Computed properties of LaYC4 (P4/nmm)

LaYC4 was derived from YC2 (I4/mmm) by making a 2 + 2 superlattice of Y and La (001) planes.

Structure relaxed by PBEsol in the program VASP. Relaxed separately: the machine-learned potential PET-OMat-S and r2SCAN-L (VASP).

Computing times, on virtual CPUs of a shared Intel Xeon server
Method | k-points | One run
PBEsol (VASP) | 9×9×3 | not given
r2SCAN (Quantum ESPRESSO) | 9×9×3 | 5.5 min on 8 CPUs
r2SCAN-L (VASP) | 9×9×3 | not given
PET-OMat-S | n/a | under 1 s on 1 CPU
One run is the wall time to compute the 12-atom cell from scratch, at fixed geometry with those k-points, plus any analysis of its bands, orbitals and charges, which differs between methods.

The formation energy's elemental references include diamond-cubic C. r2SCAN-L is an orbital-free form of r2SCAN, which takes the density's Laplacian in place of the kinetic energy density. The density of states is a broadened average over interpolated bands, and can be 20% or more from the value at the Fermi level itself.

The crystal is tetragonal (P4/nmm). Its primitive cell in extended XYZ format, in Å:
12
Lattice="3.7731 0 0 0 3.7731 0 0 0 12.6834" pbc="T T T"
C 0 0 2.605
C 0 0 8.755
C 1.887 1.887 5.802
C 1.887 1.887 11.949
C 1.887 1.887 0.566
C 1.887 1.887 7.099
C 0 0 3.905
C 0 0 10.052
La 0 0 12.66
La 1.887 1.887 3.194
Y 0 0 6.33
Y 1.887 1.887 9.525

Property | PBEsol | PET-OMat-S | r2SCAN-L
Formation energy (eV/atom) | −0.158 | −0.244 | −0.407
Volume per atom (Å³) | 15.05 | 15.61 | 15.46
Bulk modulus (GPa) | n/a | 99 | n/a
Density of states within 0.4 eV of E_F (states/eV per atom) | 0.30 | n/a | 0.31

It has no band gap in PBEsol, and the states at the Fermi level are mainly C p and Y d.

At 0 K, PET-OMat-S finds no imaginary vibration in a supercell of 48 atoms.